Computed properties of Mg2HfZn3 (P4/mmm)

The starting structure is a calculated one from the Alexandria database (agm003438164).

Method
The geometry is from r2SCAN (our DFT code, 500 eV cutoff) under symmetry constraints. Values from PBEsol (our DFT code) and the machine-learned potential PET-OMAD-S follow a separate relaxation.

Computing times, on virtual CPUs of a shared AMD EPYC server
Method | k-points | One run
r2SCAN (our DFT code) | 13×13×4 | 34 s on 1 CPU
r2SCAN (VASP) | 13×13×4 | not given
PBEsol (our DFT code) | 13×13×4 | 34 s on 1 CPU
mBEEF (VASP) | 13×13×4 | not given
r2SCAN+D3(BJ)-ATM+SOC (our DFT code) | 13×13×4 | 90 s on 1 CPU
HSE06 (our DFT code) | 12×12×4 | 38 s on 8 CPUs
PET-OMAD-S | n/a | under 1 s on 1 CPU
One run is the wall time to compute the 6-atom cell from scratch, at fixed geometry with those k-points, plus any analysis of its bands, orbitals and charges, which differs between methods.

The density of states is a broadened average over interpolated bands, and can be 20% or more from the value at the Fermi level itself.

Structure
The crystal is tetragonal, P4/mmm (No. 123), with a = 3.159 Å, c = 10.398 Å. Its sites are Mg 2g (0, 0, 0.3357); Zn 1d (1/2, 1/2, 1/2), 2h (1/2, 1/2, 0.1715); Hf 1a (0, 0, 0).

Properties
Property | r2SCAN | PBEsol | PET-OMAD-S
Formation energy (eV/atom) | −0.138 | −0.127 | −0.136
Volume per atom (Å³) | 17.29 | 17.06 | 17.06
Bulk modulus (GPa) | n/a | 73 | 70
Density of states at E_F (states/eV per atom) | 0.36 | 0.38 | n/a
Shear modulus (GPa) | n/a | 45 | 39
Debye temperature from elasticity (K) | n/a | 327 | 308
Highest phonon at Γ (cm⁻¹) | n/a | 238 | 235

It has no band gap in r2SCAN, and the states at the Fermi level are mainly Hf d and Zn p. It has none in HSE06 either.

Stability
At 0 K, PBEsol finds no imaginary vibration at the zone centre.